Crystal record: In2ZnN (Cmcm)

This crystal was built from Sc2ZnN (Cmcm) by replacing Sc by In.

r2SCAN: meta-GGA DFT (VASP), gave the structure
PET-MAD-S 1.6: machine-learned potential, relaxed for itself

Computing times, on virtual CPUs of a shared Intel Xeon server
Method | k-points | One run
r2SCAN (VASP) | 12×9×12 | not given
r2SCAN (GPAW) | 12×9×12 | 35 min on 8 CPUs
PET-MAD-S 1.6 | n/a | under 1 s on 1 CPU
One run is the wall time to compute the 8-atom cell from scratch, at fixed geometry with those k-points, plus any analysis of its bands, orbitals and charges, which differs between methods.

The density of states is a broadened average over interpolated bands, and can be 20% or more from the value at the Fermi level itself.

The crystal is orthorhombic (Cmcm). Its primitive cell in POSCAR format:
In2ZnN
1.0
3.3589 0 0
0 0 4.8483
1.6794 -8.2962 0
N In Zn
2 4 2
Direct
0.7054 0.75 0.5892
0.2946 0.25 0.4108
0.1006 0.75 0.7989
0.8994 0.25 0.2011
0.2991 0.75 0.4018
0.7009 0.25 0.5982
0.462 0.75 0.0761
0.538 0.25 0.9239

Formation energy (eV/atom): r2SCAN gives 0.225, PET-MAD-S 1.6 gives 0.214
Volume per atom (Å³): r2SCAN gives 16.89, PET-MAD-S 1.6 gives 16.84
Bulk modulus (GPa): PET-MAD-S 1.6 gives 81
Density of states within 0.4 eV of E_F (states/eV per atom): r2SCAN gives 0.22

It has no band gap in r2SCAN.

At 0 K, PET-MAD-S 1.6 finds a vibration that is very soft or unstable. In r2SCAN it is unstable against its elements.